Relaxed structures: NiFe

The amount of Pt in strained NiFe was varied, by putting it in place of one Ni atom in cells of 32, 16 and 8 atoms. In each cell the atoms and the lattice normal to the strained plane relaxed.

NiFe (P4/mmm), under +0.75% of biaxial strain in the (001) plane, spin-polarized, relaxed in PBEsol (VASP):
{"group": "P4/mmm", "cell": {"a": 2.502, "c": 3.484}, "sites": [["Fe", "1a", 0, 0, 0], ["Ni", "1d", 0.5, 0.5, 0.5]]}

Pt substituting for Ni in NiFe (P4/mmm), under +0.75% of biaxial strain in the (001) plane, 6.25% Pt, spin-polarized, relaxed in PBEsol (VASP):
{"group": "I4/mmm", "cell": {"a": 7.076, "c": 14.089}, "sites": [["Fe", "16n", 0, 0.2487, 0.1253], ["Fe", "16n", 0, 0.2553, 0.3726], ["Ni", "2a", 0, 0, 0], ["Ni", "4c", 0, 0.5, 0], ["Ni", "4d", 0, 0.5, 0.25], ["Ni", "4e", 0, 0, 0.2502], ["Ni", "8f", 0.25, 0.25, 0.25], ["Ni", "8h", 0.2457, 0.2457, 0], ["Pt", "2b", 0, 0, 0.5]]}

Pt substituting for Ni in NiFe (P4/mmm), under +0.75% of biaxial strain in the (001) plane, 12.5% Pt, spin-polarized, relaxed in PBEsol (VASP):
{"group": "I4/mmm", "cell": {"a": 7.076, "c": 7.125}, "sites": [["Fe", "16n", 0, 0.2538, 0.2549], ["Ni", "2b", 0, 0, 0.5], ["Ni", "4c", 0, 0.5, 0], ["Ni", "8h", 0.2467, 0.2467, 0.5], ["Pt", "2a", 0, 0, 0]]}

Pt substituting for Ni in NiFe (P4/mmm), under +0.75% of biaxial strain in the (001) plane, 25% Pt, spin-polarized, relaxed in PBEsol (VASP):
{"group": "I4/mmm", "cell": {"a": 5.003, "c": 7.295}, "sites": [["Fe", "8f", 0.25, 0.25, 0.25], ["Ni", "2a", 0, 0, 0], ["Ni", "4c", 0, 0.5, 0], ["Pt", "2b", 0, 0, 0.5]]}
